Relaxed structures: KLaZr2Se6

Hydrostatic pressure was applied to KLaZr2Se6. The atoms and the lattice relaxed at each pressure.

KLaZr2Se6 (P4/mmm), at 1.5 GPa, relaxed in PBEsol:
{"group": "P4/mmm", "cell": {"a": 5.126, "c": 10.254}, "sites": [["K", "1a", 0, 0, 0], ["La", "1b", 0, 0, 0.5], ["Se", "1c", 0.5, 0.5, 0], ["Se", "1d", 0.5, 0.5, 0.5], ["Se", "4i", 0, 0.5, 0.2875], ["Zr", "2h", 0.5, 0.5, 0.2497]]}

KLaZr2Se6 (P4/mmm), at 3 GPa, relaxed in PBEsol:
{"group": "P4/mmm", "cell": {"a": 5.088, "c": 10.199}, "sites": [["K", "1a", 0, 0, 0], ["La", "1b", 0, 0, 0.5], ["Se", "1c", 0.5, 0.5, 0], ["Se", "1d", 0.5, 0.5, 0.5], ["Se", "4i", 0, 0.5, 0.2869], ["Zr", "2h", 0.5, 0.5, 0.2492]]}

KLaZr2Se6 (P4/mmm), at 4.5 GPa, relaxed in PBEsol:
{"group": "P4/mmm", "cell": {"a": 5.054, "c": 10.148}, "sites": [["K", "1a", 0, 0, 0], ["La", "1b", 0, 0, 0.5], ["Se", "1c", 0.5, 0.5, 0], ["Se", "1d", 0.5, 0.5, 0.5], ["Se", "4i", 0, 0.5, 0.2864], ["Zr", "2h", 0.5, 0.5, 0.2487]]}

KLaZr2Se6 (P4/mmm), at 6 GPa, relaxed in PBEsol:
{"group": "P4/mmm", "cell": {"a": 5.022, "c": 10.101}, "sites": [["K", "1a", 0, 0, 0], ["La", "1b", 0, 0, 0.5], ["Se", "1c", 0.5, 0.5, 0], ["Se", "1d", 0.5, 0.5, 0.5], ["Se", "4i", 0, 0.5, 0.286], ["Zr", "2h", 0.5, 0.5, 0.2482]]}
